Relaxed structures: Sr2MgWO6

Biaxial strain was applied to Sr2MgWO6 in the (001) plane. Positive strain is tensile. The atoms and the rest of the lattice relaxed, so that the only stress is the imposed one.

Sr2MgWO6 (Fm-3m), unstable to distortion according to a learned potential, relaxed in r2SCAN (VASP):
{"group": "Fm-3m", "cell": {"a": 7.921}, "sites": [["Mg", "4b", 0, 0, 0.5], ["O", "24e", 0, 0, 0.2425], ["Sr", "8c", 0.25, 0.25, 0.25], ["W", "4a", 0, 0, 0]]}

Sr2MgWO6 (Fm-3m), unstable to distortion according to a learned potential, relaxed in AM05 (VASP):
{"group": "Fm-3m", "cell": {"a": 7.916}, "sites": [["Mg", "4b", 0, 0, 0.5], ["O", "24e", 0, 0, 0.2423], ["Sr", "8c", 0.25, 0.25, 0.25], ["W", "4a", 0, 0, 0]]}

Sr2MgWO6 (Fm-3m), +1.2% biaxial strain in the (001) plane, relaxed in r2SCAN (VASP):
{"group": "I4/mmm", "cell": {"a": 5.669, "c": 7.862}, "sites": [["Mg", "2b", 0, 0, 0.5], ["O", "4e", 0, 0, 0.2434], ["O", "8h", 0.2409, 0.2409, 0], ["Sr", "4d", 0, 0.5, 0.25], ["W", "2a", 0, 0, 0]]}

Sr2MgWO6 (Fm-3m), +1.2% biaxial strain in the (001) plane, relaxed in PBEsol (Quantum ESPRESSO):
{"group": "I4/mmm", "cell": {"a": 5.65, "c": 7.839}, "sites": [["Mg", "2b", 0, 0, 0.5], ["O", "4e", 0, 0, 0.2438], ["O", "8h", 0.2413, 0.2413, 0], ["Sr", "4d", 0, 0.5, 0.25], ["W", "2a", 0, 0, 0]]}

Sr2MgWO6 (Fm-3m), +2.4% biaxial strain in the (001) plane, relaxed in r2SCAN (VASP):
{"group": "I4/mmm", "cell": {"a": 5.736, "c": 7.808}, "sites": [["Mg", "2b", 0, 0, 0.5], ["O", "4e", 0, 0, 0.2443], ["O", "8h", 0.2393, 0.2393, 0], ["Sr", "4d", 0, 0.5, 0.25], ["W", "2a", 0, 0, 0]]}

Sr2MgWO6 (Fm-3m), +2.4% biaxial strain in the (001) plane, relaxed in PBEsol (Quantum ESPRESSO):
{"group": "I4/mmm", "cell": {"a": 5.717, "c": 7.787}, "sites": [["Mg", "2b", 0, 0, 0.5], ["O", "4e", 0, 0, 0.2446], ["O", "8h", 0.2397, 0.2397, 0], ["Sr", "4d", 0, 0.5, 0.25], ["W", "2a", 0, 0, 0]]}

Sr2MgWO6 (Fm-3m), +3.6% biaxial strain in the (001) plane, relaxed in r2SCAN (VASP):
{"group": "I4/mmm", "cell": {"a": 5.803, "c": 7.758}, "sites": [["Mg", "2b", 0, 0, 0.5], ["O", "4e", 0, 0, 0.2452], ["O", "8h", 0.2376, 0.2376, 0], ["Sr", "4d", 0, 0.5, 0.25], ["W", "2a", 0, 0, 0]]}

Sr2MgWO6 (Fm-3m), +3.6% biaxial strain in the (001) plane, relaxed in PBEsol (Quantum ESPRESSO):
{"group": "I4/mmm", "cell": {"a": 5.784, "c": 7.74}, "sites": [["Mg", "2b", 0, 0, 0.5], ["O", "4e", 0, 0, 0.2454], ["O", "8h", 0.238, 0.238, 0], ["Sr", "4d", 0, 0.5, 0.25], ["W", "2a", 0, 0, 0]]}

Sr2MgWO6 (Fm-3m), +3.6% biaxial strain in the (001) plane, relaxed in AM05 (VASP):
{"group": "I4/mmm", "cell": {"a": 5.799, "c": 7.758}, "sites": [["Mg", "2b", 0, 0, 0.5], ["O", "4e", 0, 0, 0.245], ["O", "8h", 0.2374, 0.2374, 0], ["Sr", "4d", 0, 0.5, 0.25], ["W", "2a", 0, 0, 0]]}

Sr2MgWO6 (Fm-3m), +3.6% biaxial strain in the (001) plane, other dimensions held, relaxed in r2SCAN (VASP):
{"group": "I4/mmm", "cell": {"a": 5.803, "c": 7.922}, "sites": [["Mg", "2b", 0, 0, 0.5], ["O", "4e", 0, 0, 0.2427], ["O", "8h", 0.2376, 0.2376, 0], ["Sr", "4d", 0, 0.5, 0.25], ["W", "2a", 0, 0, 0]]}

Sr2MgWO6 (Fm-3m), +3.6% biaxial strain in the (001) plane, other dimensions held, relaxed in PBEsol (Quantum ESPRESSO):
{"group": "I4/mmm", "cell": {"a": 5.784, "c": 7.895}, "sites": [["Mg", "2b", 0, 0, 0.5], ["O", "4e", 0, 0, 0.243], ["O", "8h", 0.238, 0.238, 0], ["Sr", "4d", 0, 0.5, 0.25], ["W", "2a", 0, 0, 0]]}
